Relaxed structures: WMo3Se4Te4

Shear strain was applied to WMo3Se4Te4 between [1-100] and [11-20]. The strain is the decrease of the right angle between them, in hundredths of a radian. Only the atoms relaxed in the strained cells.

WMo3Se4Te4 (P3m1), relaxed in r2SCAN+D3(BJ) (our DFT code):
{"group": "P3m1", "cell": {"a": 3.41, "c": 27.213}, "sites": [["Mo", "1a", 0, 0, 0.4877], ["Mo", "1b", "1/3", "2/3", 0.2383], ["Mo", "1b", "1/3", "2/3", 0.7515], ["Se", "1a", 0, 0, 0.1788], ["Se", "1a", 0, 0, 0.2979], ["Se", "1b", "1/3", "2/3", 0.0616], ["Se", "1b", "1/3", "2/3", 0.9421], ["Te", "1a", 0, 0, 0.6837], ["Te", "1a", 0, 0, 0.8191], ["Te", "1b", "1/3", "2/3", 0.42], ["Te", "1b", "1/3", "2/3", 0.5554], ["W", "1a", 0, 0, 0.0019]]}

WMo3Se4Te4 (P3m1), relaxed in rVV10 (our DFT code):
{"group": "P3m1", "cell": {"a": 3.471, "c": 27.434}, "sites": [["Mo", "1a", 0, 0, 0.4873], ["Mo", "1b", "1/3", "2/3", 0.2379], ["Mo", "1b", "1/3", "2/3", 0.7519], ["Se", "1a", 0, 0, 0.1778], ["Se", "1a", 0, 0, 0.2981], ["Se", "1b", "1/3", "2/3", 0.0625], ["Se", "1b", "1/3", "2/3", 0.9418], ["Te", "1a", 0, 0, 0.6836], ["Te", "1a", 0, 0, 0.8202], ["Te", "1b", "1/3", "2/3", 0.419], ["Te", "1b", "1/3", "2/3", 0.5556], ["W", "1a", 0, 0, 0.0022]]}

WMo3Se4Te4 (P3m1), relaxed in optB88-vdW (CP2K):
{"group": "P3m1", "cell": {"a": 3.488, "c": 27.772}, "sites": [["Mo", "1a", 0, 0, 0.4866], ["Mo", "1b", "1/3", "2/3", 0.2376], ["Mo", "1b", "1/3", "2/3", 0.7526], ["Se", "1a", 0, 0, 0.1784], ["Se", "1a", 0, 0, 0.2968], ["Se", "1b", "1/3", "2/3", 0.0614], ["Se", "1b", "1/3", "2/3", 0.9434], ["Te", "1a", 0, 0, 0.6852], ["Te", "1a", 0, 0, 0.8199], ["Te", "1b", "1/3", "2/3", 0.4193], ["Te", "1b", "1/3", "2/3", 0.554], ["W", "1a", 0, 0, 0.0025]]}

WMo3Se4Te4 (P3m1), +1.12% shear strain between [1-100] and [11-20], relaxed in r2SCAN+D3(BJ) (our DFT code):
12
Lattice="2.963 1.7217 0 -2.9439 1.6886 0 0 0 27.2102" pbc="T T T"
W 0 0.005 0.052
Se -0.975 1.708 1.677
Se 0.019 3.403 4.864
Mo -0.975 1.696 6.484
Se 0.019 3.403 8.106
Te -0.975 1.703 11.427
Mo 0.02 3.409 13.269
Te -0.975 1.703 15.112
Te 0.019 3.405 18.604
Mo -0.975 1.7 20.447
Te 0.019 3.405 22.289
Se -0.975 1.708 25.636

WMo3Se4Te4 (P3m1), +1.12% shear strain between [1-100] and [11-20], relaxed in rVV10 (our DFT code):
12
Lattice="3.0153 1.7521 0 -2.9959 1.7184 0 0 0 27.4369" pbc="T T T"
W 0 0.002 0.06
Se -0.992 1.736 1.715
Se 0.02 3.463 4.878
Mo -0.992 1.726 6.528
Se 0.02 3.463 8.179
Te -0.992 1.736 11.496
Mo 0 0.001 13.37
Te -0.992 1.736 15.244
Te 0.019 3.465 18.756
Mo -0.992 1.73 20.63
Te 0.019 3.465 22.503
Se -0.992 1.736 25.841

WMo3Se4Te4 (P3m1), +2.25% shear strain between [1-100] and [11-20], relaxed in r2SCAN+D3(BJ) (our DFT code):
12
Lattice="2.9726 1.7384 0 -2.9342 1.6719 0 0 0 27.2102" pbc="T T T"
W 0 0.005 0.05
Se -0.966 1.706 1.675
Se 0.039 3.397 4.865
Mo -0.965 1.688 6.485
Se 0.039 3.397 8.107
Te -0.966 1.706 11.426
Mo 0 0.001 13.268
Te -0.966 1.705 15.111
Te 0.038 3.4 18.606
Mo -0.965 1.694 20.448
Te 0.038 3.4 22.29
Se -0.966 1.706 25.634

WMo3Se4Te4 (P3m1), +2.25% shear strain between [1-100] and [11-20], relaxed in rVV10 (our DFT code):
12
Lattice="3.0251 1.7691 0 -2.9861 1.7015 0 0 0 27.4369" pbc="T T T"
W 0 0.005 0.06
Se -0.983 1.737 1.715
Se 0.04 3.456 4.879
Mo -0.982 1.717 6.528
Se 0.04 3.456 8.179
Te -0.983 1.737 11.496
Mo 0 0.002 13.369
Te -0.983 1.737 15.243
Te 0.039 3.459 18.756
Mo -0.983 1.724 20.63
Te 0.039 3.459 22.503
Se -0.983 1.737 25.84

WMo3Se4Te4 (P3m1), +2.25% shear strain between [1-100] and [11-20], relaxed in optB88-vdW (CP2K):
12
Lattice="3.0399 1.7777 0 -3.0006 1.7098 0 0 0 27.7706" pbc="T T T"
W 0 0.009 0.066
Se -0.987 1.749 1.703
Se 0.04 3.468 4.956
Mo -0.986 1.72 6.599
Se 0.04 3.468 8.244
Te -0.988 1.747 11.645
Mo -0.001 0.003 13.515
Te -0.988 1.747 15.386
Te 0.039 3.476 19.03
Mo -0.988 1.733 20.901
Te 0.039 3.476 22.771
Se -0.987 1.749 26.198

WMo3Se4Te4 (P3m1), +3.38% shear strain between [1-100] and [11-20], relaxed in r2SCAN+D3(BJ) (our DFT code):
12
Lattice="2.9822 1.7551 0 -2.9246 1.6552 0 0 0 27.2102" pbc="T T T"
W -0.001 0.01 0.052
Se -0.957 1.71 1.677
Se 0.059 3.389 4.863
Mo -0.955 1.679 6.484
Se 0.059 3.389 8.105
Te -0.955 1.704 11.429
Mo 0.058 3.409 13.271
Te -0.955 1.703 15.113
Te 0.057 3.395 18.604
Mo -0.956 1.689 20.446
Te 0.058 3.395 22.287
Se -0.957 1.71 25.636

WMo3Se4Te4 (P3m1), +3.38% shear strain between [1-100] and [11-20], relaxed in rVV10 (our DFT code):
12
Lattice="3.0349 1.7861 0 -2.9762 1.6845 0 0 0 27.4369" pbc="T T T"
W 0 0.009 0.06
Se -0.973 1.739 1.715
Se 0.06 3.448 4.878
Mo -0.972 1.708 6.528
Se 0.06 3.448 8.179
Te -0.974 1.736 11.496
Mo -0.001 0.002 13.369
Te -0.974 1.736 15.244
Te 0.059 3.454 18.756
Mo -0.972 1.718 20.63
Te 0.059 3.454 22.503
Se -0.973 1.739 25.841

WMo3Se4Te4 (P3m1), +3.38% shear strain between [1-100] and [11-20], relaxed in optB88-vdW (CP2K):
12
Lattice="3.0497 1.7948 0 -2.9908 1.6927 0 0 0 27.7706" pbc="T T T"
W -0.003 0.018 0.066
Se -0.98 1.756 1.703
Se 0.059 3.458 4.956
Mo -0.978 1.709 6.599
Se 0.059 3.458 8.244
Te -0.976 1.742 11.645
Mo 0.061 3.485 13.515
Te -0.976 1.742 15.386
Te 0.06 3.472 19.031
Mo -0.976 1.728 20.902
Te 0.06 3.472 22.772
Se -0.98 1.757 26.197
